Relaxed structures: BaTiO3

Biaxial strain was applied to BaTiO3 in the (110) plane. Positive strain is tensile. The atoms and the rest of the lattice relaxed, so that the only stress is the imposed one.

BaTiO3 (Pm-3m), -1.5% biaxial strain in the (110) plane, relaxed in PBEsol (Quantum ESPRESSO):
{"group": "Cmmm", "cell": {"a": 5.532, "b": 5.667, "c": 3.912}, "sites": [["Ba", "2c", 0, 0.5, 0.5], ["O", "2d", 0, 0, 0.5], ["O", "4e", 0.25, 0.25, 0], ["Ti", "2a", 0, 0, 0]]}

BaTiO3 (Pm-3m), -3% biaxial strain in the (110) plane, relaxed in PBEsol (Quantum ESPRESSO):
{"group": "Cmmm", "cell": {"a": 5.448, "b": 5.721, "c": 3.852}, "sites": [["Ba", "2c", 0, 0.5, 0.5], ["O", "2d", 0, 0, 0.5], ["O", "4e", 0.25, 0.25, 0], ["Ti", "2a", 0, 0, 0]]}

BaTiO3 (Pm-3m), -4.5% biaxial strain in the (110) plane, relaxed in PBEsol (Quantum ESPRESSO):
{"group": "Cmmm", "cell": {"a": 5.364, "b": 5.778, "c": 3.793}, "sites": [["Ba", "2c", 0, 0.5, 0.5], ["O", "2d", 0, 0, 0.5], ["O", "4e", 0.25, 0.25, 0], ["Ti", "2a", 0, 0, 0]]}

BaTiO3 (Pm-3m), -4.5% biaxial strain in the (110) plane, other dimensions held, relaxed in PBEsol (Quantum ESPRESSO):
{"group": "Cmmm", "cell": {"a": 5.364, "b": 5.617, "c": 3.793}, "sites": [["Ba", "2c", 0, 0.5, 0.5], ["O", "2d", 0, 0, 0.5], ["O", "4e", 0.25, 0.25, 0], ["Ti", "2a", 0, 0, 0]]}
